Fe2Rh2N (P4/mmm)

This crystal was derived from Fe2Co2N (P4/mmm; itself made from Fe4N by substitution) by replacing Co by Rh.

We optimised the atoms and lattice with plane-wave PBE in VASP, keeping the symmetry. For comparison we relaxed it with the machine-learned potential SevenNet-0.

Computing times, on virtual CPUs of a shared server
Method | k-points | One run
PBE (VASP) | 11×11×11 | 2.1 min on 2 CPUs
SevenNet-0 | n/a | under 1 s on 1 CPU
One run is the wall time to compute the 5-atom cell from scratch, at fixed geometry with those k-points, plus any analysis of its bands, orbitals and charges, which differs between methods.

The density of states is a broadened average over interpolated bands, and can be 20% or more from the value at the Fermi level itself. The spins were started parallel, and another order may lie lower. The k-mesh alone can make changes of about 3% in the density of states, so its trend here is hardly resolved.

Property | PBE | SevenNet-0
Formation energy (eV/atom) | 0.048 | −0.043
Spin moment per atom (μB) | 1.30 | n/a
Volume per atom (Å³) | 11.99 | 11.96
Bulk modulus (GPa) | n/a | 252
Density of states within 0.4 eV of E_F (states/eV per atom) | 1.01 | n/a

It has no band gap in PBE, and the states at the Fermi level are mainly Rh d and Fe d.

At 0 K, SevenNet-0 finds no imaginary vibration in a supercell of 40 atoms. In PBE it is unstable against its elements.

The crystal is tetragonal (P4/mmm). Its primitive cell in POSCAR format:
Fe2Rh2N
1.0
-3.8831 0 0
0 -3.8831 0
0 0 3.9755
N Fe Rh
1 2 2
Direct
0.5 0.5 0.5
0.5 0 0.5
0 0.5 0.5
0.5 0.5 0
0 0 0